Relaxed structures: K3TaNb2O9

In K3TaNb2O9, every K atom was replaced by Na or Rb. Each began in the structure of K3TaNb2O9, and the atoms and the lattice relaxed within its symmetry.

K3TaNb2O9 (Cm), relaxed in r2SCAN (VASP):
{"group": "Cm", "cell": {"a": 5.706, "b": 5.696, "c": 12.093, "beta": 90.13}, "sites": [["K", "2a", 0.4833, 0.5, 0.6727], ["K", "2a", 0.4842, 0.5, 0.0043], ["K", "2a", 0.4855, 0.5, 0.3389], ["Nb", "2a", 0.4956, 0, 0.5028], ["Nb", "2a", 0.4962, 0, 0.1683], ["O", "2a", 0.4717, 0, 0.3428], ["O", "2a", 0.4725, 0, 0.6776], ["O", "2a", 0.4726, 0, 0.0081], ["O", "4b", 0.2206, 0.2499, 0.5097], ["O", "4b", 0.2209, 0.25, 0.1754], ["O", "4b", 0.2237, 0.2511, 0.8425], ["Ta", "2a", 0.4884, 0, 0.8359]]}

Na3TaNb2O9 (Amm2), relaxed in PBEsol (VASP):
{"group": "Amm2", "cell": {"a": 11.772, "b": 5.59, "c": 5.625}, "sites": [["Na", "2a", 0, 0, 0.0157], ["Na", "4c", 0.3323, 0, 0.0082], ["Nb", "4c", 0.1664, 0, 0.4961], ["O", "2a", 0, 0, 0.4588], ["O", "4c", 0.3327, 0, 0.4599], ["O", "4e", 0.5, 0.2471, 0.216], ["O", "8f", 0.1664, 0.2466, 0.2156], ["Ta", "2b", 0.5, 0, 0.4832]]}

Rb3TaNb2O9 (Cm), relaxed in PBEsol (VASP):
{"group": "Cm", "cell": {"a": 5.736, "b": 5.726, "c": 12.141, "beta": 90.12}, "sites": [["Nb", "2a", 0.0002, 0.5, 0.501], ["Nb", "2a", 0.0006, 0.5, 0.1679], ["O", "2a", 0.4723, 0, 0.3441], ["O", "2a", 0.4732, 0, 0.0107], ["O", "2a", 0.4732, 0, 0.6774], ["O", "4b", 0.2186, 0.2535, 0.5087], ["O", "4b", 0.2188, 0.2536, 0.1756], ["O", "4b", 0.223, 0.2519, 0.8425], ["Rb", "2a", 0.4825, 0.5, 0.672], ["Rb", "2a", 0.4834, 0.5, 0.0057], ["Rb", "2a", 0.4847, 0.5, 0.339], ["Ta", "2a", 0.4896, 0, 0.835]]}

Rb3TaNb2O9 (Cm), relaxed in r2SCAN (VASP):
{"group": "Cm", "cell": {"a": 5.821, "b": 5.8, "c": 12.2, "beta": 90.18}, "sites": [["Nb", "2a", 0.0021, 0.5, 0.5023], ["Nb", "2a", 0.0024, 0.5, 0.1678], ["O", "2a", 0.4706, 0, 0.3437], ["O", "2a", 0.471, 0, 0.0088], ["O", "2a", 0.4712, 0, 0.6787], ["O", "4b", 0.2176, 0.2543, 0.5091], ["O", "4b", 0.2176, 0.2544, 0.1749], ["O", "4b", 0.2194, 0.2552, 0.8421], ["Rb", "2a", 0.4847, 0.5, 0.673], ["Rb", "2a", 0.485, 0.5, 0.0051], ["Rb", "2a", 0.4852, 0.5, 0.3393], ["Ta", "2a", 0.4991, 0, 0.8356]]}

Rb3TaNb2O9 (Cm), held on the lattice of K3TaNb2O9, relaxed in PBEsol (VASP):
{"group": "Cm", "cell": {"a": 5.664, "b": 5.656, "c": 11.964, "beta": 90.06}, "sites": [["Nb", "2a", 0.4971, 0, 0.504], ["Nb", "2a", 0.4973, 0, 0.171], ["O", "2a", 0.4723, 0, 0.3418], ["O", "2a", 0.4737, 0, 0.675], ["O", "2a", 0.4737, 0, 0.0087], ["O", "4b", 0.2213, 0.2513, 0.5079], ["O", "4b", 0.2215, 0.2513, 0.175], ["O", "4b", 0.226, 0.2507, 0.8416], ["Rb", "2a", 0.4809, 0.5, 0.6727], ["Rb", "2a", 0.4815, 0.5, 0.0068], ["Rb", "2a", 0.4835, 0.5, 0.3398], ["Ta", "2a", 0.4826, 0, 0.8377]]}

Rb3TaNb2O9 (Cm), held on the lattice of K3TaNb2O9, relaxed in r2SCAN (VASP):
{"group": "Cm", "cell": {"a": 5.702, "b": 5.693, "c": 12.108, "beta": 90.13}, "sites": [["Nb", "2a", 0.4946, 0, 0.5025], ["Nb", "2a", 0.495, 0, 0.1681], ["O", "2a", 0.4734, 0, 0.3429], ["O", "2a", 0.4741, 0, 0.6777], ["O", "2a", 0.4743, 0, 0.0083], ["O", "4b", 0.2215, 0.2505, 0.5093], ["O", "4b", 0.2219, 0.2506, 0.1753], ["O", "4b", 0.2246, 0.2512, 0.8422], ["Rb", "2a", 0.4812, 0.5, 0.6729], ["Rb", "2a", 0.482, 0.5, 0.0054], ["Rb", "2a", 0.4826, 0.5, 0.3394], ["Ta", "2a", 0.4874, 0, 0.8357]]}
